Ca4GeTeSe4 (I4/m)

Ca4GeTeSe4 was built from Ca4GeSe5 (I4) by replacing 20% of the Se by Te in an ordered pattern.

We optimised the atoms and lattice with plane-wave HSE06 in VASP, keeping the symmetry. For comparison we relaxed it with r2SCAN (VASP) and the machine-learned potential PET-OMAD-S.

Computing times, on virtual CPUs of a shared Intel Xeon server
Method | k-points | One run
HSE06 (VASP) | 2×2×2 | 6.7 min on 4 CPUs
r2SCAN (VASP) | 5×5×5 | 4.6 min on 2 CPUs
PET-OMAD-S | n/a | under 1 s on 1 CPU
One run is the wall time to compute the 10-atom cell from scratch, at fixed geometry with those k-points, plus any analysis of its bands, orbitals and charges, which differs between methods. Semilocal runs correct the energies, forces and stresses of HSE06 (VASP) for a coarse k-mesh, and a single run's time leaves them out.

Spin-orbit coupling is left out of the properties listed below, though the crystal holds Te. The HSE06 k-mesh is coarse, which can put its gap about 0.1 eV off.

The crystal is tetragonal (I4/m). Its primitive cell in POSCAR format:
Ca4GeTeSe4
1.0
-4.7355 4.7355 2.9804
4.7355 -4.7355 2.9804
4.7355 4.7355 -2.9804
Ca Ge Te Se
4 1 1 4
Direct
0.1064 0.3099 0.4152
0.6912 0.1064 0.7965
0.8947 0.6912 0.5848
0.3099 0.8947 0.2035
0.5005 0.5005 0
0.0005 0.0005 0
0.6 0.7948 0.3938
0.2063 0.6 0.8052
0.4011 0.2063 0.6062
0.7948 0.4011 0.1948

Ca has 5 Se at 2.91 to 3.07 and 1 Te at 3.10 Å; Ge has 4 Se at 2.94 and 2 Te at 2.98 Å.

At 0 K, PET-OMAD-S finds no imaginary vibration in a supercell of 80 atoms. Its HSE06 energy of mixing from Ca4GeSe5 and Ca4GeTe5 in the I4 structure is +16 meV/atom.

Property | Method and value
Band gap (eV) | HSE06 gives 1.82, r2SCAN gives 1.39
Formation energy (eV/atom) | HSE06 gives −1.703, r2SCAN gives −1.784, PET-OMAD-S gives −1.591
Volume per atom (Å³) | HSE06 gives 26.73, r2SCAN gives 26.75, PET-OMAD-S gives 25.73
Bulk modulus (GPa) | PET-OMAD-S gives 49
Harmonic-mean electron mass (m_e) | r2SCAN gives 0.132
Harmonic-mean hole mass (m_e) | r2SCAN gives 0.17

In HSE06 the gap is indirect.